Computed properties of SrCd2TeO6 (R-3)

This crystal was built from SrCa2TeO6 (R-3) by replacing Ca by Cd.

We optimised the atoms and lattice with plane-wave r2SCAN in our DFT code, keeping the symmetry. We then ran G0W0@HSE06 (VASP) on the result. For comparison we relaxed it with PBEsol (our DFT code) and the machine-learned potential MACE-MPA-0+D3(BJ).

Computing times, on virtual CPUs of a shared AMD EPYC server
Method | k-points | One run
r2SCAN (our DFT code) | 6×6×6 | 55 s on 1 CPU
PBEsol (our DFT code) | 6×6×6 | 26 s on 1 CPU
r2SCAN+D4 (our DFT code) | 6×6×6 | 97 s on 1 CPU
DD-r2SCANH (our DFT code) | 3×3×3 | 58 s on 1 CPU
HSE06 (our DFT code) | 3×3×3 | 41 s on 1 CPU
G0W0@HSE06 (VASP) | 3×3×3 | not given
QSGW (VASP) | 2×2×2 | not given
G0W0+BSE (VASP) | 5×5×5 | not given
MACE-MPA-0+D3(BJ) | n/a | under 1 s on 1 CPU
One run is the wall time to compute the 10-atom cell from scratch, at fixed geometry with those k-points, plus any analysis of its bands, orbitals and charges, which differs between methods. One run of DD-r2SCANH (our DFT code) leaves out the run for its permittivity. Semilocal runs correct the energies, forces and stresses of HSE06 (our DFT code) for a coarse k-mesh, and a single run's time leaves them out. The time of a method with +BSE in its name includes its semilocal bands and screening, but not the run whose gap it borrows.

The G0W0@HSE06 gap is rough, as its basis and k-mesh aren't fully converged. Spin-orbit coupling is left out of the properties listed below, though the crystal holds Te.

Trigonal, R-3 (No. 148, hexagonal axes), with a = 5.811 Å, c = 14.289 Å
O 18f (0.0678, 0.3968, 0.0863)
Cd 6c (0, 0, 0.2744)
Sr 3a (0, 0, 0)
Te 3b (0, 0, 1/2)

Sr has 6 O at 2.47 Å; Cd has 6 O at 2.21 to 2.59 Å; Te has 6 O at 1.93 Å.

At 0 K, r2SCAN finds no imaginary vibration at the zone centre, though MACE-MPA-0+D3(BJ) finds it unstable, with imaginary vibration in a supercell of 80 atoms (down to 49i cm⁻¹).

Property | r2SCAN | G0W0@HSE06 | PBEsol | MACE-MPA-0+D3(BJ)
Band gap (eV) | 2.24 | 3.90 | 1.61 | n/a
Formation energy (eV/atom) | −1.689 | n/a | −1.552 | −1.719
Volume per atom (Å³) | 13.93 | n/a | 13.85 | 14.17
Mean static permittivity | 15.7 | n/a | 17.1 | n/a
Bulk modulus (GPa) | n/a | n/a | 116 | 107
Harmonic-mean electron mass (m_e) | 0.306 | n/a | 0.285 | n/a

In r2SCAN the gap is nearly direct; the valence edge is mainly O p. QSGW tends to overestimate gaps. The self-consistent QSGW in the program VASP gives a band gap of 4.52 eV. Excitons were added by the Bethe-Salpeter equation (G0W0+BSE, in VASP), on r2SCAN bands moved rigidly to the gap of G0W0@HSE06. The equation's k-mesh and limited bands can put its refractive index 5% off, or 10% near the absorption edge. Too narrow a borrowed gap puts the excitons too low by as much, and an index too high. In G0W0+BSE, the mean refractive index at 589 nm is 2.00.